Relaxed structures: IrMn

Films of IrMn with (110) faces were cut to different thicknesses. Each has the bulk's composition, and bare surfaces. The in-plane lattice was held at the bulk's, and all atoms relaxed.

IrMn (P4/mmm), spin-polarized, relaxed in LDA (GPAW):
{"group": "P4/mmm", "cell": {"a": 2.596, "c": 3.584}, "sites": [["Ir", "1a", 0, 0, 0], ["Mn", "1d", 0.5, 0.5, 0.5]]}

The (110) surface of IrMn (P4/mmm), 3.7 Å film, spin-polarized, relaxed in LDA (GPAW):
4
Lattice="3.5844 0 0 0 3.6719 0 0 0 14.8441" pbc="T T F"
Mn 1.792 0 6.434
Ir 0 1.836 6.541
Ir 0 0 8.303
Mn 1.792 1.836 8.41

The (110) surface of IrMn (P4/mmm), 9.2 Å film, spin-polarized, relaxed in LDA (GPAW) (doubtful):
10
Lattice="3.5844 0 0 0 3.6719 0 0 0 20.3764" pbc="T T F"
Mn 1.792 0 6.357
Ir 0 1.836 6.493
Ir 0 0 8.335
Mn 1.792 1.836 8.372
Mn 1.792 0 10.188
Ir 0 1.836 10.188
Ir 0 0 12.041
Mn 1.792 1.836 12.004
Ir 0 1.836 13.884
Mn 1.792 0 14.02
